Nb4V3WAl4 (P2/m)

Nb4V3WAl4 was built from NbVAl (Imma) by replacing 25% of the V by W in an ordered pattern.

r2SCAN: meta-GGA DFT (our DFT code), gave the structure
PBEsol: plane-wave DFT (our DFT code), relaxed for itself
MACE-MPA-0: machine-learned potential, relaxed for itself
N12: plane-wave DFT (VASP), relaxed for itself

Computing times, on virtual CPUs of a shared AMD EPYC server
Method | k-points | One run
r2SCAN (our DFT code) | 7×6×4 | 2.1 min on 1 CPU
PBEsol (our DFT code) | 7×6×4 | 1.7 min on 1 CPU
N12 (VASP) | 7×6×4 | not given
SCAN (VASP) | 7×6×4 | not given
MACE-MPA-0 | n/a | under 1 s on 1 CPU
One run is the wall time to compute the 12-atom cell from scratch, at fixed geometry with those k-points, plus any analysis of its bands, orbitals and charges, which differs between methods.

N12 is a nonseparable gradient functional of the Minnesota family, fitted to molecules and solids. The density of states is a broadened average over interpolated bands, and can be 20% or more from the value at the Fermi level itself.

Property | Method and value
Formation energy (eV/atom) | r2SCAN gives −0.230, PBEsol gives −0.172, MACE-MPA-0 gives −0.189, N12 gives −0.187
Volume per atom (Å³) | r2SCAN gives 15.81, PBEsol gives 15.51, MACE-MPA-0 gives 16.07, N12 gives 15.47
Bulk modulus (GPa) | PBEsol gives 179, MACE-MPA-0 gives 140
Density of states within 0.4 eV of E_F (states/eV per atom) | r2SCAN gives 0.76, PBEsol gives 0.83, N12 gives 0.85
Shear modulus (GPa) | PBEsol gives 86, MACE-MPA-0 gives 71
Debye temperature from elasticity (K) | PBEsol gives 459, MACE-MPA-0 gives 419

It has no band gap in r2SCAN, and the states at the Fermi level are mainly Nb d and V d.

At 0 K, r2SCAN finds no imaginary vibration at the zone centre. Its r2SCAN energy of mixing from NbVAl and NbWAl in the Imma structure is −9 meV/atom.

Monoclinic, P2/m (No. 10), with a = 4.993 Å, b = 5.155 Å, c = 7.369 Å, β = 90.5°
Al 4o (0.244, 0.250, 0.254)
W 1d (1/2, 0, 0)
V 1f (0, 1/2, 1/2), 1h (1/2, 1/2, 1/2), 1a (0, 0, 0)
Nb 2n (0.748, 1/2, 0.122), 2m (0.254, 0, 0.622)